Crystal record: CoTi2P2Cl2 (Cm)

This crystal was modelled from FeTi2P2Cl2 (Cm; itself made from FeTi2S4 by substitution) by replacing Fe by Co.

We optimised the atoms and lattice with plane-wave PBEsol, keeping the symmetry. For comparison we relaxed it with the machine-learned potential PET-OMat-S.

Computing times, on virtual CPUs of a shared Intel Xeon (Granite Rapids) server
Method | k-points | One run
PBEsol | 12×7×12 | 4.5 min on 2 CPUs
r2SCAN | 12×7×12 | 5.2 min on 4 CPUs
PET-OMat-S | n/a | under 1 s on 1 CPU
One run is the wall time to compute the 7-atom cell from scratch, at fixed geometry with those k-points, plus any analysis of its bands, orbitals and charges, which differs between methods.

The density of states is a broadened average over interpolated bands, and can be 20% or more from the value at the Fermi level itself. The properties listed below are for a state with no moment on Co. The formation energy's elemental references include orthorhombic P.

{"space_group": "Cm (No. 8)", "abc_angstrom": [12.73, 3.247, 5.798], "angles": [90, 98.34, 90], "sites": [["P", "2a", 0.1237, 0, 0.8435], ["P", "2a", 0.609, 0, 0.3735], ["Cl", "2a", 0.8696, 0, 0.0971], ["Cl", "2a", 0.3667, 0, 0.5889], ["Ti", "2a", 0.742, 0, 0.7197], ["Ti", "2a", 0.2401, 0, 0.2211], ["Co", "2a", 0.049, 0, 0.1562]]}

At 0 K, PET-OMat-S finds no imaginary vibration in a supercell of 14 atoms.

Property | Method and value
Formation energy (eV/atom) | PBEsol gives −0.914, PET-OMat-S gives −0.926
Volume per atom (Å³) | PBEsol gives 16.94, PET-OMat-S gives 18.74
Bulk modulus (GPa) | PET-OMat-S gives 35
Density of states at E_F (states/eV per atom) | PBEsol gives 0.72

It has no band gap in PBEsol, and the states at the Fermi level are mainly Ti d and Co d.